Crystal record: MnB2VSe6 (R-3)

This crystal was derived from MnB2VO6 (R-3; itself made from MnB2SnO6 by substitution) by replacing O by Se.

PBE: plane-wave DFT, gave the structure

Computing times, on virtual CPUs of a shared Intel Xeon (Granite Rapids) server
Method | k-points | One run
PBE | 7×7×7 | 1.7 min on 6 CPUs
r2SCAN+rVV10 | 7×7×7 | 2.4 min on 4 CPUs
HSE06 | 4×4×4 | 3.8 min on 6 CPUs
One run is the wall time to compute the 10-atom cell from scratch, at fixed geometry with those k-points, plus any analysis of its bands, orbitals and charges, which differs between methods.

The formation energy's elemental references include antiferromagnetic fcc Mn. Bulk MnB2VSe6 was computed with parallel spins. At its relaxed geometry under PBE, the lower of two antiparallel starts ends about 60 meV per magnetic atom higher, and no other order was tried.

Property | PBE
Formation energy (eV/atom) | −0.204
Spin moment per atom (μB) | 0.60
Volume per atom (Å³) | 20.21

It has no band gap in PBE.

The crystal is trigonal (R-3). Its primitive cell in fractional coordinates:
a, b, c = 7.108, 7.108, 7.108 Å; α, β, γ = 51.33°, 51.33°, 51.33°
B 0.7535 0.7535 0.7535
B 0.2465 0.2465 0.2465
Se 0.7433 0.4391 0.0739
Se 0.4391 0.0739 0.7433
Se 0.9261 0.2567 0.5609
Se 0.0739 0.7433 0.4391
Se 0.2567 0.5609 0.9261
Se 0.5609 0.9261 0.2567
V 0.5 0.5 0.5
Mn 0 0 0

Mn has 6 Se at 2.66 Å; V has 6 Se at 2.55 Å; B has 3 Se at 1.96 Å.